BaSr8MgLa2 (Imm2)

This crystal was modelled from Ba5Ca (P-62m) by replacing 80% of the Ba by Sr in an ordered pattern, then replacing Ca by La, then replacing 50% of the Ba by Mg in an ordered pattern.

How was it computed?
r2SCAN: meta-GGA DFT, gave the structure
HSE06: hybrid DFT, at the r2SCAN geometry
PBEsol: plane-wave DFT, relaxed for itself

Computing times, on virtual CPUs of a shared AMD EPYC server
Method | k-points | One run
r2SCAN | 5×5×5 | 3.1 min on 2 CPUs
PBEsol | 5×5×5 | 2.3 min on 1 CPU
r2SCAN+SOC | 5×5×5 | 5.2 min on 4 CPUs
HSE06 | 5×5×5 | 4.4 min on 12 CPUs
HSE03 | 5×5×5 | 4.5 min on 12 CPUs
One run is the wall time to compute the 12-atom cell from scratch, at fixed geometry with those k-points, plus any analysis of its bands, orbitals and charges, which differs between methods.

HSE06 tends to make a metal's bands too wide and its moments too large, so a GGA is often nearer to measurement. The density of states is a broadened average over interpolated bands, and can be 20% or more from the value at the Fermi level itself.

Where are the atoms?
The crystal is orthorhombic (Imm2). Its primitive cell in POSCAR format:
BaSr8MgLa2
1.0
3.5886 -6.2156 0
-7.1371 0.0231 -6.7242
7.1371 -0.0231 -6.7242
La Sr Mg Ba
2 8 1 1
Direct
0.0188 0.9921 0.9921
0.0188 0.5079 0.5079
0.6625 0.673 0.3491
0.6625 0.1509 0.827
0.3386 0.827 0.1509
0.3386 0.3491 0.673
0.0009 0.422 0.078
0.998 0.9057 0.5943
0.6866 0.5943 0.9057
0.6568 0.078 0.422
0.3015 0.75 0.75
0.3166 0.25 0.25

What does the calculation predict?
Method | Formation energy (eV/atom) | Volume per atom (Å³) | Density of states within 0.4 eV of E_F (states/eV per atom)
r2SCAN | 0.127 | 49.62 | 1.53
HSE06 | n/a | n/a | 1.29
PBEsol | 0.121 | 45.51 | 1.57

It has no band gap in r2SCAN, and the states at the Fermi level are mainly La d and Sr d. It has none in HSE06 or HSE03 either.

What is known of its stability?
At 0 K, the machine-learned potential SevenNet-l3i5 finds almost no stiffness against one strain. In r2SCAN it is unstable against its elements.